Relaxed structures: TeO2

In TeO2, every Te atom was replaced by S, Se or W. Each began in the structure of TeO2, and the atoms and the lattice relaxed within its symmetry.

SO2 (P41212), relaxed in PBE (VASP) (doubtful):
{"group": "P4_12_12", "cell": {"a": 6.159, "c": 7.614}, "sites": [["O", "8b", 0.1444, 0.2204, 0.1569], ["S", "4a", 0.0952, 0.0952, 0]]}

SeO2 (P41212), unstable to distortion according to a learned potential, relaxed in PBE (VASP):
{"group": "P4_12_12", "cell": {"a": 5.2, "c": 7.167}, "sites": [["O", "8b", 0.1544, 0.2518, 0.1867], ["Se", "4a", 0.0716, 0.0716, 0]]}
